Relaxed structures: ScLaBiFeO6

A uniaxial stress strained ScLaBiFeO6 along [0001]. Positive strain is tensile. Indices refer to the conventional cell of the ordered crystal (R3). The atoms and the rest of the lattice relaxed, so that the only stress is the imposed one.

ScLaBiFeO6 (R3), spin-polarized, not the ground state, relaxed in r2SCAN:
{"group": "R3", "cell": {"a": 5.682, "c": 13.876}, "sites": [["Bi", "3a", 0, 0, 0.9985], ["Fe", "3a", 0, 0, 0.2238], ["La", "3a", 0, 0, 0.4788], ["O", "9b", 0.0897, 0.3354, 0.2915], ["O", "9b", 0.0987, 0.7386, 0.7873], ["Sc", "3a", 0, 0, 0.7165]]}

ScLaBiFeO6 (R3), -1.5% uniaxial strain along [0001], spin-polarized, not the ground state, relaxed in r2SCAN:
{"group": "R3", "cell": {"a": 5.699, "c": 13.666}, "sites": [["Bi", "3a", 0, 0, 0.9966], ["Fe", "3a", 0, 0, 0.2235], ["La", "3a", 0, 0, 0.4754], ["O", "9b", 0.0877, 0.3338, 0.2928], ["O", "9b", 0.0981, 0.7373, 0.7877], ["Sc", "3a", 0, 0, 0.7169]]}

ScLaBiFeO6 (R3), -1.5% uniaxial strain along [0001], spin-polarized, not the ground state, relaxed in PBEsol:
{"group": "R3", "cell": {"a": 5.669, "c": 13.623}, "sites": [["Bi", "3a", 0, 0, 0.9959], ["Fe", "3a", 0, 0, 0.2242], ["La", "3a", 0, 0, 0.4772], ["O", "9b", 0.0873, 0.336, 0.2917], ["O", "9b", 0.0954, 0.7361, 0.7879], ["Sc", "3a", 0, 0, 0.7179]]}

ScLaBiFeO6 (R3), -0.75% uniaxial strain along [0001], spin-polarized, not the ground state, relaxed in r2SCAN:
{"group": "R3", "cell": {"a": 5.69, "c": 13.77}, "sites": [["Bi", "3a", 0, 0, 0.9976], ["Fe", "3a", 0, 0, 0.2236], ["La", "3a", 0, 0, 0.477], ["O", "9b", 0.0887, 0.3346, 0.2922], ["O", "9b", 0.0984, 0.7379, 0.7875], ["Sc", "3a", 0, 0, 0.7167]]}

ScLaBiFeO6 (R3), -0.75% uniaxial strain along [0001], spin-polarized, not the ground state, relaxed in PBEsol:
{"group": "R3", "cell": {"a": 5.66, "c": 13.727}, "sites": [["Bi", "3a", 0, 0, 0.9969], ["Fe", "3a", 0, 0, 0.2243], ["La", "3a", 0, 0, 0.4788], ["O", "9b", 0.0882, 0.3367, 0.2911], ["O", "9b", 0.0957, 0.7366, 0.7877], ["Sc", "3a", 0, 0, 0.7176]]}

ScLaBiFeO6 (R3), +0.75% uniaxial strain along [0001], spin-polarized, not the ground state, relaxed in r2SCAN:
{"group": "R3", "cell": {"a": 5.675, "c": 13.979}, "sites": [["Bi", "3a", 0, 0, 0.9995], ["Fe", "3a", 0, 0, 0.2239], ["La", "3a", 0, 0, 0.4803], ["O", "9b", 0.0906, 0.336, 0.291], ["O", "9b", 0.0989, 0.7392, 0.787], ["Sc", "3a", 0, 0, 0.7162]]}

ScLaBiFeO6 (R3), +0.75% uniaxial strain along [0001], spin-polarized, not the ground state, relaxed in PBEsol:
{"group": "R3", "cell": {"a": 5.644, "c": 13.935}, "sites": [["Bi", "3a", 0, 0, 0.9988], ["Fe", "3a", 0, 0, 0.2245], ["La", "3a", 0, 0, 0.4818], ["O", "9b", 0.0898, 0.3378, 0.2901], ["O", "9b", 0.096, 0.7377, 0.7872], ["Sc", "3a", 0, 0, 0.7171]]}

ScLaBiFeO6 (R3), +1.5% uniaxial strain along [0001], spin-polarized, not the ground state, relaxed in r2SCAN:
{"group": "R3", "cell": {"a": 5.668, "c": 14.083}, "sites": [["Bi", "3a", 0, 0, 0.9996], ["Fe", "3a", 0, 0, 0.7759], ["La", "3a", 0, 0, 0.5181], ["O", "9b", 0.0033, 0.4249, 0.0429], ["O", "9b", 0.026, 0.5936, 0.5466], ["Sc", "3a", 0, 0, 0.284]]}

ScLaBiFeO6 (R3), +1.5% uniaxial strain along [0001], spin-polarized, not the ground state, relaxed in PBEsol:
{"group": "R3", "cell": {"a": 5.636, "c": 14.038}, "sites": [["Bi", "3a", 0, 0, 0.0003], ["Fe", "3a", 0, 0, 0.7754], ["La", "3a", 0, 0, 0.5168], ["O", "9b", 0.0049, 0.4238, 0.0438], ["O", "9b", 0.0246, 0.5951, 0.5464], ["Sc", "3a", 0, 0, 0.2831]]}

ScLaBiFeO6 (R3), +1.5% uniaxial strain along [0001], other dimensions held, spin-polarized, not the ground state, relaxed in r2SCAN:
{"group": "R3", "cell": {"a": 5.682, "c": 14.083}, "sites": [["Bi", "3a", 0, 0, 0.0009], ["Fe", "3a", 0, 0, 0.2244], ["La", "3a", 0, 0, 0.482], ["O", "9b", 0.0918, 0.3367, 0.2904], ["O", "9b", 0.0988, 0.7392, 0.7866], ["Sc", "3a", 0, 0, 0.716]]}

ScLaBiFeO6 (R3), +1.5% uniaxial strain along [0001], other dimensions held, spin-polarized, not the ground state, relaxed in PBEsol:
{"group": "R3", "cell": {"a": 5.652, "c": 14.038}, "sites": [["Bi", "3a", 0, 0, 0.9999], ["Fe", "3a", 0, 0, 0.7751], ["La", "3a", 0, 0, 0.5165], ["O", "9b", 0.005, 0.4241, 0.0439], ["O", "9b", 0.0247, 0.5957, 0.5466], ["Sc", "3a", 0, 0, 0.2831]]}
